Relaxed structures: Fe4Ni

Films of Fe4Ni with (010) faces were cut to different thicknesses. Each has the bulk's composition, and bare surfaces. Indices refer to the conventional cell of the ordered crystal (Fmmm). On the cubic axes of the simpler crystal in which Fe and Ni aren't told apart, (010) is of the type {110}. The in-plane lattice was held at the bulk's, and all atoms relaxed.

The (010) surface of Fe4Ni (Fmmm), 3.9 Å film, spin-polarized, relaxed in PBEsol (VASP):
10
Lattice="9.8857 -0.007 0 -0.4049 2.8074 0 0 0 14.9566" pbc="T T F"
Fe 3.871 0.558 6.52
Fe 7.74 1.116 6.515
Fe 1.74 1.684 6.515
Fe 5.61 2.242 6.52
Ni 0 0 6.554
Fe 1.943 0.28 8.442
Fe 5.813 0.838 8.437
Ni -0.202 1.404 8.402
Fe 3.668 1.962 8.437
Fe 7.538 2.52 8.442

The (010) surface of Fe4Ni (Fmmm), 5.9 Å film, spin-polarized, relaxed in PBEsol (VASP):
15
Lattice="9.8857 -0.007 0 -0.4049 2.8074 0 0 0 16.9131" pbc="T T F"
Fe 3.87 0.558 6.482
Fe 7.746 1.117 6.48
Fe 1.735 1.683 6.48
Fe 5.611 2.242 6.482
Ni 0 0 6.572
Fe 1.939 0.28 8.457
Fe 5.811 0.838 8.457
Ni -0.202 1.404 8.457
Fe 3.67 1.962 8.457
Fe 7.542 2.521 8.457
Ni 0 0 10.341
Fe 3.87 0.558 10.431
Fe 7.746 1.117 10.433
Fe 1.735 1.683 10.433
Fe 5.611 2.242 10.431

The (010) surface of Fe4Ni (Fmmm), 7.8 Å film, spin-polarized, relaxed in PBEsol (VASP):
20
Lattice="9.8857 -0.007 0 -0.4049 2.8074 0 0 0 18.8697" pbc="T T F"
Fe 3.87 0.558 6.501
Fe 7.749 1.118 6.487
Fe 1.732 1.683 6.487
Fe 5.611 2.242 6.501
Ni 0 0 6.571
Fe 1.93 0.278 8.445
Fe 5.815 0.839 8.443
Fe 3.666 1.962 8.443
Fe 7.551 2.522 8.445
Ni -0.202 1.404 8.473
Ni 0 0 10.397
Fe 3.868 0.558 10.427
Fe 7.754 1.118 10.425
Fe 1.727 1.682 10.425
Fe 5.612 2.242 10.427
Ni -0.202 1.404 12.299
Fe 1.934 0.279 12.383
Fe 5.813 0.839 12.369
Fe 3.668 1.962 12.369
Fe 7.547 2.521 12.383
